Computed properties of HgAsNI2 (Amm2)

HgAsNI2 was derived from HgPNCl2 (Amm2; itself made from CdN2Cl2 by substitution) by replacing Cl by I, then replacing P by As.

How was it computed?
We optimised the atoms and lattice with plane-wave rev-vdW-DF2 in Quantum ESPRESSO, keeping the symmetry. We then ran the hybrid HSE06@PBE (GPAW) and r2SCAN (VASP) on the result. For comparison we relaxed it with LDA (VASP).

Computing times, on virtual CPUs of a shared server
Method | k-points | One run
rev-vdW-DF2 (Quantum ESPRESSO) | 7×5×5 | 3.8 min on 2 CPUs
LDA (VASP) | 7×5×5 | not given
r2SCAN (VASP) | 7×5×5 | not given
HSE06@PBE (GPAW) | 4×3×3 | not given
One run is the wall time to compute the 5-atom cell from scratch, at fixed geometry with those k-points, plus any analysis of its bands, orbitals and charges, which differs between methods.

A machine-learned potential finds that this structure, once disturbed, distorts and gains at least 76 meV per atom. The HSE06@PBE k-mesh misses a band edge, which was reached by a step of 0.08 eV along the rev-vdW-DF2 bands. Spin-orbit coupling is left out of the properties listed below, though the crystal holds Hg and I. The formation energy's elemental references include the I2 molecule.

What does the calculation predict?
Band gap (eV): rev-vdW-DF2 gives 1.05, HSE06@PBE gives 1.95, r2SCAN gives 1.36, LDA gives 0.96
Formation energy (eV/atom): rev-vdW-DF2 gives 0.207, LDA gives 0.126
Volume per atom (Å³): rev-vdW-DF2 gives 32.42, LDA gives 29.36
Harmonic-mean electron mass (m_e): r2SCAN gives 0.832, LDA gives 0.685
Harmonic-mean hole mass (m_e): r2SCAN gives 0.77, LDA gives 0.67

In rev-vdW-DF2 the gap is indirect; the valence edge is mainly I p; the conduction edge is mainly Hg s and I p.

What is known of its stability?
In rev-vdW-DF2 it is unstable against its elements.

Where are the atoms?
The crystal is orthorhombic, Amm2 (No. 38), with a = 4.026 Å, b = 11.077 Å, c = 7.269 Å. Its sites are N 2a (0, 0, 0.801); As 2a (0, 0, 0.574); I 4e (1/2, 0.1742, 0.264); Hg 2a (0, 0, 0.098). Hg has 4 I at 3.04 and 1 N at 2.16 Å.